Computed properties of Ta3Nb3As2P4 (Imm2)

This crystal was modelled from Nb3AsP2 (Imm2; itself made from NbP by substitution) by making a 1 + 1 superlattice of Nb and Ta (001) planes ({001} on the underlying tetragonal axes).

How was it computed?
The geometry is from PBE (VASP, 450 eV cutoff) under symmetry constraints. Values from the machine-learned potential SevenNet-0 follow a separate relaxation.

Computing times, on virtual CPUs of a shared server
Method | k-points | One run
PBE (VASP) | 10×10×10 | 3.6 min on 8 CPUs
r2SCAN (VASP) | 10×10×10 | 3.8 min on 16 CPUs
SevenNet-0 | n/a | under 1 s on 1 CPU
One run is the wall time to compute the 12-atom cell from scratch, at fixed geometry with those k-points, plus any analysis of its bands, orbitals and charges, which differs between methods.

The density of states is a broadened average over interpolated bands, and can be 20% or more from the value at the Fermi level itself. The formation energy's elemental references include orthorhombic P.

Where are the atoms?
{"space_group": "Imm2 (No. 44)", "abc_angstrom": [3.386, 10.136, 11.545], "angles": [90, 90, 90], "sites": [["P", "4d", 0, 0.1673, 0.6671], ["P", "2b", 0.5, 0, 0.1679], ["P", "2a", 0, 0, 0.9171], ["As", "4d", 0, 0.3321, 0.9172], ["Ta", "4d", 0, 0.3388, 0.5022], ["Nb", "4d", 0, 0.1666, 0.2452], ["Ta", "2a", 0, 0, 0.5057], ["Nb", "2b", 0, 0.5, 0.2501]]}

What is known of its stability?
At 0 K, SevenNet-0 finds no imaginary vibration in a supercell of 48 atoms.

What does the calculation predict?
Property | PBE | SevenNet-0
Formation energy (eV/atom) | −0.856 | −0.791
Volume per atom (Å³) | 16.51 | 16.78
Bulk modulus (GPa) | n/a | 171
Density of states within 0.4 eV of E_F (states/eV per atom) | 0.24 | n/a

It has no band gap in PBE, and the states at the Fermi level are mainly Nb d and Ta d.